Relaxed structures from a DFT study of P on C's site in SiC (F-43m)

They can include metastable forms, forms that only their symmetry keeps from distorting, and reference structures, such as a clean host or a free molecule. Many lattices were held, and may come from another functional.

A supercell with the defect (31 C, 1 P and 32 Si atoms, charge +1), relaxed in r2SCAN:
64
Lattice="0 8.7081 0 -8.7081 0 0 0 0 8.7081" pbc="T T T"
P -7.62 1.088 1.089
C -3.266 1.088 1.089
C -5.41 3.298 1.091
C -1.123 3.298 1.088
C -7.621 5.442 1.089
C -3.266 5.442 1.089
C -5.41 7.585 1.088
C -1.123 7.585 1.091
Si -2.187 -0.001 2.178
Si -4.342 2.179 2.178
Si -6.529 4.366 2.178
Si -2.197 4.376 2.181
Si -4.332 6.511 2.181
Si -0.001 6.521 2.178
Si -0.144 2.322 2.321
Si -6.386 8.565 2.321
C -5.41 1.089 3.3
C -1.123 1.086 3.3
C -7.619 3.298 3.3
C -3.268 3.268 3.27
C -5.44 5.44 3.27
C -1.093 5.443 3.27
C -7.622 7.585 3.3
C -3.265 7.615 3.27
Si -0.001 -0.001 4.364
Si -6.529 2.179 4.364
Si -2.197 2.183 4.375
Si -4.351 4.357 4.355
Si -0.004 4.376 4.375
Si -6.525 6.511 4.375
Si -2.178 6.53 4.355
Si -4.332 8.704 4.375
C -7.621 1.088 5.443
C -3.266 1.088 5.443
C -5.44 3.268 5.442
C -1.093 3.268 5.445
C -7.621 5.442 5.443
C -3.266 5.442 5.443
C -5.44 7.615 5.445
C -1.093 7.615 5.442
Si -6.529 -0.001 6.519
Si -4.332 2.183 6.509
Si -0.001 2.179 6.519
Si -6.525 4.376 6.509
Si -2.178 4.357 6.528
Si -4.351 6.53 6.528
Si -0.004 6.511 6.509
Si -2.197 8.704 6.509
C -5.41 1.086 7.587
C -1.123 1.089 7.587
C -7.622 3.298 7.587
C -3.265 3.268 7.617
C -5.44 5.443 7.617
C -1.093 5.44 7.617
C -7.619 7.585 7.587
C -3.268 7.615 7.617
Si -6.386 2.322 8.563
Si -0.144 8.565 8.563
Si -4.342 -0.001 8.706
Si -2.187 2.179 8.706
Si -4.332 4.376 8.702
Si -0.001 4.366 8.706
Si -6.529 6.521 8.706
Si -2.197 6.511 8.702

A supercell with the defect (107 C, 1 P and 108 Si atoms, charge +1), relaxed in r2SCAN:
216
Lattice="0 13.0622 0 -13.0622 0 0 0 0 13.0622" pbc="T T T"
P -11.973 1.089 1.088
C -7.615 1.088 1.089
C -3.27 1.088 1.089
C -9.758 3.304 1.089
C -5.443 3.268 1.089
C -1.127 3.304 1.088
C -11.974 5.447 1.089
C -7.605 5.457 1.091
C -3.28 5.457 1.086
C -9.795 7.62 1.089
C -5.443 7.62 1.089
C -1.091 7.62 1.089
C -11.974 9.792 1.089
C -7.605 9.782 1.086
C -3.28 9.782 1.091
C -9.758 11.935 1.088
C -1.127 11.935 1.089
C -5.443 11.971 1.089
Si -8.69 2.179 2.179
Si -4.359 2.18 2.18
Si -10.883 4.372 2.179
Si -6.526 4.359 2.179
Si -2.21 4.387 2.183
Si -8.703 6.536 2.179
Si -4.361 6.538 2.179
Si -0.003 6.536 2.18
Si -10.882 8.703 2.18
Si -6.524 8.701 2.179
Si -2.182 8.704 2.179
Si -8.675 10.853 2.183
Si -4.359 10.88 2.179
Si -0.002 10.867 2.179
Si -6.526 13.059 2.18
Si -2.195 13.06 2.179
Si -0.149 2.326 2.326
Si -10.737 12.913 2.326
C -9.758 1.089 3.304
C -5.443 1.088 3.268
C -1.127 1.088 3.304
C -11.973 3.304 3.304
C -7.616 3.268 3.268
C -3.273 3.271 3.271
C -9.794 5.446 3.268
C -5.443 5.446 3.268
C -1.094 5.45 3.271
C -11.974 7.62 3.268
C -7.617 7.619 3.268
C -3.269 7.62 3.269
C -9.791 9.789 3.271
C -5.442 9.793 3.269
C -1.092 9.793 3.269
C -11.975 11.935 3.304
C -7.612 11.968 3.271
C -3.269 11.971 3.269
Si -10.883 2.179 4.372
Si -6.526 2.179 4.359
Si -2.21 2.183 4.387
Si -8.705 4.357 4.357
Si -4.36 4.36 4.36
Si -0.006 4.387 4.387
Si -10.883 6.536 4.359
Si -6.53 6.532 4.357
Si -2.183 6.537 4.36
Si -8.702 8.702 4.36
Si -4.355 8.707 4.357
Si -0.002 8.704 4.359
Si -10.879 10.852 4.387
Si -6.525 10.879 4.36
Si -2.18 10.882 4.357
Si -8.675 13.056 4.387
Si -4.359 13.06 4.359
Si -0.002 13.06 4.372
C -11.974 1.088 5.447
C -9.794 3.268 5.446
C -5.443 3.268 5.446
C -7.619 5.443 5.444
C -3.268 5.445 5.445
C -9.794 7.619 5.446
C -5.443 7.619 5.444
C -1.091 7.62 5.446
C -7.617 9.794 5.445
C -3.267 9.795 5.444
C -5.442 11.971 5.446
C -1.092 11.971 5.446
C -7.605 1.091 5.457
C -3.28 1.086 5.457
C -1.094 3.271 5.45
C -11.972 5.457 5.457
C -11.976 9.782 5.457
C -9.791 11.968 5.45
Si -8.703 2.179 6.536
Si -4.361 2.18 6.538
Si -0.003 2.18 6.536
Si -10.883 4.359 6.536
Si -6.53 4.358 6.532
Si -2.183 4.36 6.537
Si -8.705 6.532 6.532
Si -4.356 6.533 6.533
Si -0.002 6.538 6.538
Si -10.883 8.701 6.538
Si -6.529 8.706 6.533
Si -2.18 8.707 6.532
Si -8.702 10.879 6.537
Si -4.355 10.882 6.532
Si -0.002 10.88 6.536
Si -10.882 13.059 6.536
Si -6.524 13.06 6.538
Si -2.182 13.06 6.536
C -9.795 1.088 7.62
C -5.443 1.088 7.62
C -1.091 1.088 7.62
C -11.974 3.268 7.62
C -7.617 3.268 7.619
C -3.269 3.268 7.62
C -9.794 5.446 7.619
C -5.443 5.444 7.62
C -1.091 5.446 7.62
C -11.974 7.62 7.62
C -7.618 7.62 7.62
C -3.267 7.619 7.62
C -9.794 9.793 7.62
C -5.443 9.795 7.62
C -1.091 9.793 7.619
C -11.974 11.971 7.62
C -7.617 11.971 7.62
C -3.269 11.971 7.619
Si -10.882 2.18 8.703
Si -6.524 2.18 8.701
Si -2.182 2.179 8.704
Si -8.702 4.361 8.702
Si -4.355 4.358 8.707
Si -0.002 4.359 8.703
Si -10.883 6.538 8.701
Si -6.529 6.533 8.706
Si -2.18 6.532 8.707
Si -8.705 8.708 8.707
Si -4.356 8.706 8.706
Si -0.002 8.701 8.701
Si -10.883 10.88 8.704
Si -6.53 10.882 8.707
Si -2.183 10.879 8.702
Si -8.703 13.06 8.703
Si -4.361 13.06 8.701
Si -0.003 13.059 8.703
C -11.974 1.088 9.793
C -7.605 1.086 9.782
C -3.28 1.091 9.782
C -9.791 3.271 9.789
C -5.442 3.268 9.794
C -1.091 3.268 9.793
C -7.617 5.445 9.794
C -3.267 5.443 9.796
C -11.976 5.457 9.782
C -9.794 7.62 9.794
C -5.443 7.62 9.795
C -1.091 7.619 9.794
C -11.972 9.782 9.782
C -7.619 9.796 9.796
C -3.268 9.794 9.794
C -9.794 11.971 9.793
C -5.443 11.971 9.794
C -1.094 11.968 9.789
Si -8.675 2.183 10.852
Si -4.358 2.179 10.88
Si -0.002 2.179 10.867
Si -10.879 4.387 10.852
Si -6.525 4.361 10.879
Si -2.18 4.357 10.882
Si -8.702 6.537 10.879
Si -4.355 6.532 10.882
Si -0.002 6.536 10.88
Si -10.883 8.704 10.88
Si -6.53 8.708 10.882
Si -2.183 8.702 10.879
Si -8.705 10.882 10.882
Si -4.36 10.879 10.879
Si -0.006 10.853 10.852
Si -10.883 13.061 10.867
Si -6.526 13.06 10.88
Si -2.21 13.056 10.852
C -9.758 1.088 11.935
C -1.127 1.089 11.935
C -11.974 3.304 11.935
C -11.973 11.935 11.935
C -5.443 1.088 11.972
C -7.612 3.271 11.968
C -3.269 3.268 11.971
C -5.442 5.446 11.971
C -1.091 5.446 11.971
C -9.791 5.45 11.968
C -11.974 7.62 11.972
C -7.617 7.62 11.971
C -3.269 7.619 11.971
C -9.794 9.793 11.971
C -5.443 9.793 11.971
C -1.094 9.789 11.968
C -7.616 11.971 11.971
C -3.273 11.968 11.968
Si -10.736 2.326 12.913
Si -0.149 12.913 12.914
Si -6.526 2.18 13.059
Si -2.195 2.179 13.06
Si -8.675 4.387 13.056
Si -4.358 4.359 13.06
Si -0.002 4.372 13.06
Si -10.882 6.536 13.059
Si -6.524 6.538 13.06
Si -2.182 6.536 13.06
Si -8.703 8.704 13.06
Si -4.361 8.701 13.06
Si -0.003 8.703 13.059
Si -10.883 10.867 13.06
Si -6.526 10.88 13.06
Si -2.21 10.852 13.056
Si -8.69 13.061 13.06
Si -4.359 13.059 13.059

A supercell with the defect (31 C, 1 P and 32 Si atoms, charge +1), relaxed in HSE06 with r2SCAN's correction to the forces for the k-mesh:
64
Lattice="0 8.6873 0 -8.6873 0 0 0 0 8.6873" pbc="T T T"
P -7.602 1.085 1.087
C -3.259 1.085 1.087
C -5.397 3.291 1.089
C -1.121 3.291 1.085
C -7.602 5.429 1.087
C -3.259 5.429 1.087
C -5.396 7.566 1.085
C -1.121 7.567 1.089
Si -2.182 0 2.172
Si -4.332 2.174 2.172
Si -6.513 4.356 2.172
Si -2.192 4.366 2.176
Si -4.321 6.495 2.176
Si 0 6.506 2.172
Si -0.145 2.319 2.317
Si -6.369 8.542 2.317
C -5.396 1.087 3.293
C -1.121 1.083 3.293
C -7.6 3.291 3.293
C -3.26 3.26 3.262
C -5.427 5.427 3.262
C -1.09 5.43 3.262
C -7.604 7.567 3.293
C -3.257 7.597 3.262
Si -4.341 4.347 4.345
Si -2.173 6.515 4.345
Si 0 0 4.354
Si -6.513 2.174 4.354
Si -2.192 2.178 4.364
Si -0.004 4.366 4.364
Si -6.51 6.495 4.364
Si -4.321 8.683 4.364
C -7.602 1.085 5.43
C -3.259 1.085 5.431
C -5.427 3.26 5.429
C -1.09 3.26 5.432
C -7.602 5.429 5.431
C -3.259 5.429 5.431
C -5.427 7.597 5.432
C -1.09 7.597 5.429
Si -6.513 -0.001 6.504
Si -4.321 2.178 6.493
Si -0.001 2.174 6.504
Si -2.173 4.347 6.513
Si -6.51 4.366 6.493
Si -4.341 6.514 6.513
Si -0.004 6.495 6.493
Si -2.192 8.683 6.493
C -5.397 1.083 7.568
C -1.121 1.087 7.568
C -7.604 3.291 7.568
C -3.257 3.26 7.599
C -5.427 5.43 7.599
C -1.09 5.427 7.599
C -7.6 7.566 7.568
C -3.26 7.597 7.599
Si -6.369 2.319 8.541
Si -0.145 8.542 8.54
Si -4.332 -0.001 8.685
Si -2.182 2.174 8.685
Si -4.321 4.366 8.682
Si -0.001 4.356 8.685
Si -6.513 6.505 8.685
Si -2.192 6.495 8.682

A supercell with the defect (31 C, 1 P and 32 Si atoms, charge +1), relaxed in PBEsol with r2SCAN's correction to the forces for the k-mesh:
64
Lattice="0 8.7165 0 -8.7165 0 0 0 0 8.7165" pbc="T T T"
P -7.627 1.089 1.09
C -3.27 1.089 1.091
C -5.414 3.303 1.094
C -1.125 3.302 1.087
C -7.628 5.447 1.091
C -3.27 5.447 1.09
C -5.414 7.591 1.087
C -1.125 7.591 1.094
Si -2.189 -0.001 2.18
Si -4.347 2.181 2.18
Si -6.535 4.37 2.18
Si -2.2 4.381 2.183
Si -4.336 6.517 2.183
Si -0.001 6.527 2.18
Si -0.147 2.327 2.326
Si -6.389 8.57 2.326
C -5.414 1.092 3.304
C -1.125 1.085 3.304
C -7.625 3.302 3.304
C -3.271 3.271 3.273
C -5.445 5.445 3.273
C -1.094 5.448 3.273
C -7.631 7.591 3.304
C -3.268 7.623 3.273
Si -0.001 -0.001 4.368
Si -6.535 2.182 4.368
Si -2.2 2.185 4.379
Si -4.355 4.361 4.359
Si -0.004 4.381 4.379
Si -6.531 6.517 4.379
Si -2.18 6.536 4.359
Si -4.336 8.712 4.379
C -7.628 1.089 5.449
C -3.27 1.089 5.449
C -5.445 3.271 5.447
C -7.628 5.447 5.449
C -3.27 5.447 5.449
C -1.094 7.623 5.447
C -1.094 3.271 5.45
C -5.445 7.623 5.45
Si -6.535 -0.001 6.526
Si -4.336 2.185 6.515
Si 0 2.181 6.526
Si -6.531 4.381 6.515
Si -2.18 4.361 6.534
Si -4.355 6.536 6.534
Si -0.004 6.517 6.515
Si -2.2 8.712 6.515
C -5.414 1.085 7.593
C -1.125 1.092 7.593
C -7.631 3.303 7.593
C -3.268 3.271 7.624
C -5.445 5.448 7.624
C -1.094 5.445 7.625
C -7.625 7.591 7.593
C -3.271 7.623 7.625
Si -6.388 2.328 8.567
Si -0.147 8.57 8.568
Si -4.347 -0.001 8.714
Si -2.189 2.182 8.714
Si -4.336 4.381 8.71
Si 0 4.37 8.714
Si -6.535 6.528 8.714
Si -2.2 6.517 8.71
